Orthorhombic Ti5WGe2Si2 from first principles

The starting structure is that of TiSi (Cmmm), with 2/5 of the Si replaced by Ge and 1/5 of the Si replaced by W in one ordered arrangement.

r2SCAN: meta-GGA DFT (our DFT code), gave the structure
HSE06: hybrid DFT (our DFT code), at the r2SCAN geometry
PBEsol: plane-wave DFT (our DFT code), relaxed for itself
PET-OMat-S: machine-learned potential, relaxed for itself

Computing times, on virtual CPUs of a shared AMD EPYC server
Method | k-points | One run
r2SCAN (our DFT code) | 11×11×2 | 75 s on 1 CPU
r2SCAN (VASP) | 11×11×2 | not given
PBEsol (our DFT code) | 11×11×2 | 50 s on 1 CPU
r2SCAN+SOC (our DFT code) | 11×11×2 | 92 s on 2 CPUs
HSE06 (our DFT code) | 10×10×2 | 77 s on 6 CPUs
HISS (our DFT code) | 10×10×2 | 70 s on 6 CPUs
PET-OMat-S | n/a | under 1 s on 1 CPU
One run is the wall time to compute the 10-atom cell from scratch, at fixed geometry with those k-points, plus any analysis of its bands, orbitals and charges, which differs between methods.

HSE06 tends to make a metal's bands too wide and its moments too large, so a GGA is often nearer to measurement. The density of states is a broadened average over interpolated bands, and can be 20% or more from the value at the Fermi level itself.

data_Ti5WGe2Si2
_symmetry_space_group_name_H-M 'Cmmm'
_symmetry_Int_Tables_number 65
_cell_length_a 3.564
_cell_length_b 4.35
_cell_length_c 19.72
_cell_angle_alpha 90
_cell_angle_beta 90
_cell_angle_gamma 90
loop_
_atom_site_label
_atom_site_fract_x
_atom_site_fract_y
_atom_site_fract_z
Si1 0 0 0.295
Ti1 0 0.5 0.3898
Ti2 0 0.5 0.1999
Ti3 0 0.5 0
Ge1 0 0 0.0995
W1 0 0 0.5

Property | Method and value
Formation energy (eV/atom) | r2SCAN gives −0.375, PBEsol gives −0.442, PET-OMat-S gives −0.381
Volume per atom (Å³) | r2SCAN gives 15.28, PBEsol gives 14.96, PET-OMat-S gives 15.58
Density of states at E_F (states/eV per atom) | r2SCAN gives 0.72, HSE06 gives 0.51, PBEsol gives 0.78
Highest phonon at Γ (cm⁻¹) | PBEsol gives 361, PET-OMat-S gives 355

It has no band gap in r2SCAN, and the states at the Fermi level are mainly Ti d. It has none in HSE06 or HISS either.

At 0 K, PBEsol finds almost no stiffness against one strain.